Relaxed structures: Ag2SiSeTe2

In Ag2SiSeTe2, one Si atom in 6 was replaced by Al, Ga or Sn. All runs used one cell of 36 atoms, in which the atoms and the lattice relaxed.

Ag2SiSeTe2 (Cm), relaxed in r2SCAN:
{"group": "Cm", "cell": {"a": 7.514, "b": 13.152, "c": 6.903, "beta": 90.0}, "sites": [["Ag", "4b", 0.1592, 0.149, 0.0011], ["Ag", "4b", 0.3407, 0.3509, 0.5013], ["Se", "2a", 0.1398, 0.5, 0.6565], ["Se", "2a", 0.3604, 0, 0.1564], ["Si", "2a", 0.1447, 0.5, 0.0122], ["Si", "2a", 0.3553, 0, 0.5123], ["Te", "4b", 0.1972, 0.1577, 0.6038], ["Te", "4b", 0.3027, 0.3423, 0.1038]]}

Ag2SiSeTe2 (Cm), relaxed in PBEsol:
{"group": "Cm", "cell": {"a": 7.384, "b": 12.956, "c": 6.874, "beta": 90.01}, "sites": [["Ag", "4b", 0.1667, 0.1502, 0.0001], ["Ag", "4b", 0.3331, 0.3496, 0.5002], ["Se", "2a", 0.1436, 0.5, 0.6546], ["Se", "2a", 0.3568, 0, 0.1546], ["Si", "2a", 0.1474, 0.5, 0.0116], ["Si", "2a", 0.3528, 0, 0.5117], ["Te", "4b", 0.1898, 0.1594, 0.6061], ["Te", "4b", 0.3101, 0.3405, 0.1061]]}

Al substituting for Si in Ag2SiSeTe2 (Cm), 1 in 6, relaxed in r2SCAN:
36
Lattice="0 -7.5161 -6.9311 -6.5267 3.782 -6.9567 6.5267 3.782 -6.9567" pbc="T T T"
Te -2.071 -1.404 -16.67
Te 2.071 -1.404 -16.67
Se 0 2.786 -16.253
Ag -1.962 -1.195 -13.923
Ag 1.962 -1.195 -13.923
Si 0 2.694 -13.799
Te -2.071 1.484 -13.18
Te 2.071 1.484 -13.18
Te -4.457 -2.311 -13.135
Te 4.457 -2.311 -13.135
Se 0 -2.697 -12.869
Se 0 4.823 -12.805
Ag -4.582 -2.489 -10.398
Ag 4.582 -2.489 -10.398
Ag -1.94 1.242 -10.447
Ag 1.94 1.242 -10.447
Al 0 -2.653 -10.343
Si 0 4.899 -10.335
Te -2.118 -1.386 -9.671
Te 2.118 -1.386 -9.671
Te -4.47 2.346 -9.706
Te 4.47 2.346 -9.706
Se 0 2.761 -9.343
Se 0 -4.831 -9.235
Ag -1.893 -1.204 -6.955
Ag 1.893 -1.204 -6.955
Ag -4.565 2.537 -6.965
Ag 4.565 2.537 -6.965
Si 0 -4.905 -6.861
Si 0 2.716 -6.891
Te -2.042 1.474 -6.214
Te 2.042 1.474 -6.214
Se 0 -2.765 -5.828
Ag -1.912 1.236 -3.475
Ag 1.912 1.236 -3.475
Si 0 -2.663 -3.375

Al substituting for Si in Ag2SiSeTe2 (Cm), 1 in 6, relaxed in PBEsol:
36
Lattice="0 -7.3819 -6.8987 -6.4332 3.7185 -6.9286 6.4332 3.7185 -6.9286" pbc="T T T"
Te -2.065 -1.315 -16.583
Te 2.065 -1.315 -16.583
Se 0 2.72 -16.195
Ag -1.939 -1.208 -13.877
Ag 1.939 -1.208 -13.877
Si 0 2.637 -13.742
Te -4.368 -2.301 -13.066
Te 4.368 -2.301 -13.066
Te -2.062 1.416 -13.099
Te 2.062 1.416 -13.099
Se 0 -2.624 -12.831
Se 0 4.778 -12.761
Ag -4.518 -2.39 -10.37
Ag 4.518 -2.39 -10.37
Ag -1.928 1.271 -10.399
Ag 1.928 1.271 -10.399
Al 0 -2.607 -10.311
Si 0 4.84 -10.296
Te -2.101 -1.324 -9.616
Te 2.101 -1.324 -9.616
Te -4.38 2.351 -9.642
Te 4.38 2.351 -9.642
Se 0 2.688 -9.32
Se 0 -4.787 -9.213
Ag -1.9 -1.232 -6.93
Ag 1.9 -1.232 -6.93
Ag -4.49 2.455 -6.938
Ag 4.49 2.455 -6.938
Si 0 2.642 -6.871
Si 0 -4.822 -6.835
Te -2.039 1.4 -6.172
Te 2.039 1.4 -6.172
Se 0 -2.672 -5.823
Ag -1.913 1.253 -3.469
Ag 1.913 1.253 -3.469
Si 0 -2.595 -3.367

Ga substituting for Si in Ag2SiSeTe2 (Cm), 1 in 6, relaxed in r2SCAN:
36
Lattice="0 -7.5074 -6.934 -6.5239 3.7874 -6.97 6.5239 3.7874 -6.97" pbc="T T T"
Te -2.075 -1.4 -16.702
Te 2.075 -1.4 -16.702
Se 0 2.794 -16.282
Ag -1.96 -1.198 -13.956
Ag 1.96 -1.198 -13.956
Si 0 2.701 -13.827
Te -4.452 -2.305 -13.15
Te 4.452 -2.305 -13.15
Te -2.072 1.487 -13.213
Te 2.072 1.487 -13.213
Se 0 -2.67 -12.895
Se 0 4.828 -12.832
Ag -1.944 1.261 -10.48
Ag 1.944 1.261 -10.48
Ag -4.581 -2.496 -10.416
Ag 4.581 -2.496 -10.416
Si 0 4.899 -10.359
Ga 0 -2.581 -10.312
Te -2.142 -1.352 -9.668
Te 2.142 -1.352 -9.668
Te -4.47 2.354 -9.719
Te 4.47 2.354 -9.719
Se 0 2.765 -9.364
Se 0 -4.812 -9.228
Ag -1.884 -1.192 -6.953
Ag 1.884 -1.192 -6.953
Ag -4.555 2.533 -6.976
Ag 4.555 2.533 -6.976
Si 0 -4.907 -6.867
Si 0 2.74 -6.905
Te -2.035 1.487 -6.215
Te 2.035 1.487 -6.215
Se 0 -2.765 -5.829
Ag -1.889 1.238 -3.475
Ag 1.889 1.238 -3.475
Si 0 -2.665 -3.378

Ga substituting for Si in Ag2SiSeTe2 (Cm), 1 in 6, relaxed in PBEsol:
36
Lattice="0 -7.377 -6.9018 -6.4349 3.7195 -6.9354 6.4349 3.7195 -6.9354" pbc="T T T"
Te -2.069 -1.321 -16.605
Te 2.069 -1.321 -16.605
Se 0 2.712 -16.217
Ag -1.94 -1.216 -13.9
Ag 1.94 -1.216 -13.9
Si 0 2.634 -13.762
Te -4.368 -2.3 -13.078
Te 4.368 -2.3 -13.078
Te -2.064 1.412 -13.122
Te 2.064 1.412 -13.122
Se 0 -2.607 -12.85
Se 0 4.774 -12.78
Ag -4.512 -2.398 -10.382
Ag 4.512 -2.398 -10.382
Ag -1.933 1.283 -10.423
Ag 1.933 1.283 -10.423
Ga 0 -2.541 -10.284
Si 0 4.834 -10.312
Te -2.123 -1.297 -9.605
Te 2.123 -1.297 -9.605
Te -4.385 2.346 -9.647
Te 4.385 2.346 -9.647
Se 0 2.686 -9.334
Se 0 -4.771 -9.215
Ag -1.894 -1.219 -6.921
Ag 1.894 -1.219 -6.921
Ag -4.485 2.448 -6.941
Ag 4.485 2.448 -6.941
Si 0 2.658 -6.879
Si 0 -4.826 -6.846
Te -2.034 1.412 -6.165
Te 2.034 1.412 -6.165
Se 0 -2.675 -5.827
Ag -1.899 1.247 -3.461
Ag 1.899 1.247 -3.461
Si 0 -2.603 -3.373

Sn substituting for Si in Ag2SiSeTe2 (Cm), 1 in 6, relaxed in r2SCAN:
36
Lattice="0 -7.5049 -6.9462 -6.6108 3.7912 -6.9876 6.6108 3.7912 -6.9876" pbc="T T T"
Te -2.094 -1.441 -16.769
Te 2.094 -1.441 -16.769
Se 0 2.788 -16.32
Ag -2.096 -1.152 -14.021
Ag 2.096 -1.152 -14.021
Si 0 2.707 -13.859
Te -4.533 -2.282 -13.15
Te 4.533 -2.282 -13.15
Te -2.082 1.515 -13.233
Te 2.082 1.515 -13.233
Se 0 -2.595 -13.116
Se 0 4.844 -12.875
Ag -2.024 1.283 -10.492
Ag 2.024 1.283 -10.492
Sn 0 -2.59 -10.404
Ag -4.675 -2.531 -10.402
Ag 4.675 -2.531 -10.402
Si 0 4.881 -10.41
Te -4.548 2.335 -9.728
Te 4.548 2.335 -9.728
Te -2.257 -1.322 -9.618
Te 2.257 -1.322 -9.618
Se 0 2.726 -9.436
Se 0 -4.944 -9.219
Ag -4.637 2.552 -6.977
Ag 4.637 2.552 -6.977
Si 0 2.731 -6.991
Ag -1.952 -1.164 -6.87
Ag 1.952 -1.164 -6.87
Si 0 -4.901 -6.819
Te -2.06 1.554 -6.256
Te 2.06 1.554 -6.256
Se 0 -2.732 -5.84
Ag -1.955 1.199 -3.519
Ag 1.955 1.199 -3.519
Si 0 -2.667 -3.378

Sn substituting for Si in Ag2SiSeTe2 (Cm), 1 in 6, relaxed in PBEsol:
36
Lattice="0 -7.3778 -6.9131 -6.5134 3.7281 -6.9554 6.5134 3.7281 -6.9554" pbc="T T T"
Te -2.084 -1.351 -16.683
Te 2.084 -1.351 -16.683
Se 0 2.713 -16.26
Ag -2.071 -1.181 -13.968
Ag 2.071 -1.181 -13.968
Si 0 2.644 -13.802
Te -2.076 1.439 -13.158
Te 2.076 1.439 -13.158
Se 0 -2.528 -13.082
Te -4.441 -2.287 -13.077
Te 4.441 -2.287 -13.077
Se 0 4.794 -12.833
Ag -1.999 1.306 -10.451
Ag 1.999 1.306 -10.451
Sn 0 -2.549 -10.367
Ag -4.578 -2.419 -10.364
Ag 4.578 -2.419 -10.364
Si 0 4.822 -10.369
Te -4.454 2.338 -9.663
Te 4.454 2.338 -9.663
Te -2.234 -1.247 -9.548
Te 2.234 -1.247 -9.548
Se 0 2.656 -9.411
Se 0 -4.909 -9.189
Si 0 2.66 -6.966
Ag -4.551 2.463 -6.947
Ag 4.551 2.463 -6.947
Si 0 -4.834 -6.792
Ag -1.942 -1.192 -6.84
Ag 1.942 -1.192 -6.84
Te -2.052 1.477 -6.203
Te 2.052 1.477 -6.203
Se 0 -2.652 -5.828
Ag -1.956 1.223 -3.494
Ag 1.956 1.223 -3.494
Si 0 -2.605 -3.368
